Relaxed structures: Al5BN6

In Al5BN6, one B atom in 4 was replaced by Si or Ge. All runs used one cell of 48 atoms, in which the atoms and the lattice relaxed.

Al5BN6 (R3), relaxed in r2SCAN (VASP):
{"group": "R3", "cell": {"a": 5.234, "c": 14.516}, "sites": [["Al", "3a", 0, 0, 0.3375], ["Al", "3a", 0, 0, 0.662], ["Al", "9b", 0.0027, 0.3442, 0.4991], ["B", "3a", 0, 0, 0.0012], ["N", "3a", 0, 0, 0.1157], ["N", "3a", 0, 0, 0.4668], ["N", "3a", 0, 0, 0.7887], ["N", "9b", 0.0082, 0.3018, 0.9636]]}

Si substituting for B in Al5BN6 (R3), 1 in 4, relaxed in r2SCAN (VASP):
{"group": "R3", "cell": {"a": 10.513, "c": 14.68}, "sites": [["Al", "3a", 0, 0, 0.338], ["Al", "3a", 0, 0, 0.6637], ["Al", "9b", 0.0049, 0.3368, 0.166], ["Al", "9b", 0.005, 0.5017, 0.3361], ["Al", "9b", 0.0051, 0.8341, 0.1691], ["Al", "9b", 0.1634, 0.6675, 0.1666], ["Al", "9b", 0.1685, 0.1644, 0.8291], ["Al", "9b", 0.1689, 0.3386, 0.9974], ["B", "9b", 0.0004, 0.4993, 0.0013], ["N", "3a", 0, 0, 0.122], ["N", "3a", 0, 0, 0.4659], ["N", "3a", 0, 0, 0.7907], ["N", "9b", 0.0002, 0.5006, 0.7896], ["N", "9b", 0.0012, 0.4997, 0.1145], ["N", "9b", 0.0189, 0.3357, 0.2966], ["N", "9b", 0.0206, 0.8379, 0.2978], ["N", "9b", 0.1599, 0.1571, 0.9605], ["N", "9b", 0.1656, 0.6846, 0.2974], ["N", "9b", 0.1672, 0.3347, 0.7975], ["Si", "3a", 0, 0, 0.0008]]}

Si substituting for B in Al5BN6 (R3), 1 in 4, relaxed in PBEsol (Quantum ESPRESSO):
{"group": "R3", "cell": {"a": 10.537, "c": 14.704}, "sites": [["Al", "3a", 0, 0, 0.3383], ["Al", "3a", 0, 0, 0.6631], ["Al", "9b", 0.0053, 0.3373, 0.1661], ["Al", "9b", 0.0053, 0.5018, 0.3364], ["Al", "9b", 0.0054, 0.8346, 0.1693], ["Al", "9b", 0.1629, 0.6673, 0.1667], ["Al", "9b", 0.1688, 0.1642, 0.8289], ["Al", "9b", 0.1691, 0.339, 0.9968], ["B", "9b", 0.0004, 0.4991, 0.0014], ["N", "3a", 0, 0, 0.1218], ["N", "3a", 0, 0, 0.4665], ["N", "3a", 0, 0, 0.7904], ["N", "9b", 0.0002, 0.5007, 0.7892], ["N", "9b", 0.0013, 0.4996, 0.1135], ["N", "9b", 0.0203, 0.336, 0.2969], ["N", "9b", 0.0223, 0.8385, 0.2982], ["N", "9b", 0.1602, 0.157, 0.9604], ["N", "9b", 0.1655, 0.6859, 0.2978], ["N", "9b", 0.1672, 0.3348, 0.7981], ["Si", "3a", 0, 0, 0.0006]]}

Ge substituting for B in Al5BN6 (R3), 1 in 4, spin-polarized, relaxed in r2SCAN (VASP):
{"group": "R3", "cell": {"a": 10.548, "c": 14.779}, "sites": [["Al", "3a", 0, 0, 0.3316], ["Al", "3a", 0, 0, 0.6627], ["Al", "9b", 0.0034, 0.3338, 0.1652], ["Al", "9b", 0.005, 0.8319, 0.1743], ["Al", "9b", 0.0058, 0.5029, 0.3343], ["Al", "9b", 0.1646, 0.6676, 0.1644], ["Al", "9b", 0.1666, 0.8294, 0.9989], ["Al", "9b", 0.1675, 0.67, 0.4923], ["B", "9b", 0.0008, 0.5, 0.0021], ["Ge", "3a", 0, 0, 0.0012], ["N", "3a", 0, 0, 0.1588], ["N", "3a", 0, 0, 0.4625], ["N", "3a", 0, 0, 0.7893], ["N", "9b", 0.0008, 0.4976, 0.1145], ["N", "9b", 0.0019, 0.5019, 0.7904], ["N", "9b", 0.0162, 0.334, 0.2958], ["N", "9b", 0.0218, 0.8335, 0.3021], ["N", "9b", 0.1643, 0.6703, 0.6197], ["N", "9b", 0.1676, 0.8311, 0.7947], ["N", "9b", 0.1682, 0.6849, 0.2961]]}

Ge substituting for B in Al5BN6 (R3), 1 in 4, spin-polarized, relaxed in PBEsol (Quantum ESPRESSO):
{"group": "R3", "cell": {"a": 10.574, "c": 14.792}, "sites": [["Al", "3a", 0, 0, 0.3349], ["Al", "3a", 0, 0, 0.6631], ["Al", "9b", 0.0041, 0.3348, 0.1652], ["Al", "9b", 0.0052, 0.8324, 0.1734], ["Al", "9b", 0.0068, 0.5035, 0.3348], ["Al", "9b", 0.1636, 0.6673, 0.1655], ["Al", "9b", 0.1673, 0.6706, 0.4929], ["Al", "9b", 0.1674, 0.8287, 0.998], ["B", "9b", 0.0008, 0.4989, 0.0019], ["Ge", "3a", 0, 0, 0.0025], ["N", "3a", 0, 0, 0.1477], ["N", "3a", 0, 0, 0.4647], ["N", "3a", 0, 0, 0.7901], ["N", "9b", 0.0012, 0.5017, 0.7899], ["N", "9b", 0.0013, 0.4978, 0.1135], ["N", "9b", 0.018, 0.3346, 0.2961], ["N", "9b", 0.0236, 0.8366, 0.3014], ["N", "9b", 0.1627, 0.6706, 0.6204], ["N", "9b", 0.1681, 0.8317, 0.7955], ["N", "9b", 0.1688, 0.6872, 0.2971]]}
